Orthorhombic PtNiAl2 from first principles

The starting structure is that of NiSi (Pnma), with half of the Ni replaced by Pt and Si replaced by Al in one ordered arrangement.

How was it computed?
We optimised the atoms and lattice with plane-wave PBE in GPAW, keeping the symmetry. For comparison we relaxed it with the machine-learned potential PET-OMat-S.

Computing times, on virtual CPUs of a shared server
Method | k-points | One run
PBE (GPAW) | 10×8×8 | 94 s on 8 CPUs
PET-OMat-S | n/a | under 1 s on 1 CPU
One run is the wall time to compute the 8-atom cell from scratch, at fixed geometry with those k-points, plus any analysis of its bands, orbitals and charges, which differs between methods.

The density of states is a broadened average over interpolated bands, and can be 20% or more from the value at the Fermi level itself. The properties listed below are for a state with no moment on Ni.

Where are the atoms?
The crystal is orthorhombic (Pmn21). Its primitive cell in POSCAR format:
PtNiAl2
1.0
4.1469 0 0
0 5.2178 0
0 0 5.213
Al Ni Pt
4 2 2
Direct
0 0.903 0.3701
0.5 0.5987 0.6372
0 0.4013 0.1372
0.5 0.097 0.8701
0.5 0.201 0.3345
0 0.799 0.8345
0 0.2975 0.6582
0.5 0.7025 0.1582

What is known of its stability?
At 0 K, PET-OMat-S finds no imaginary vibration in a supercell of 64 atoms.

What does the calculation predict?
Formation energy (eV/atom): PBE gives −0.742, PET-OMat-S gives −0.760
Volume per atom (Å³): PBE gives 14.10, PET-OMat-S gives 14.00
Bulk modulus (GPa): PET-OMat-S gives 147
Density of states at E_F (states/eV per atom): PBE gives 0.36

It has no band gap in PBE, and the states at the Fermi level are mainly Ni d and Pt d. The force field EAM has no result, as it relaxes the parent to another structure.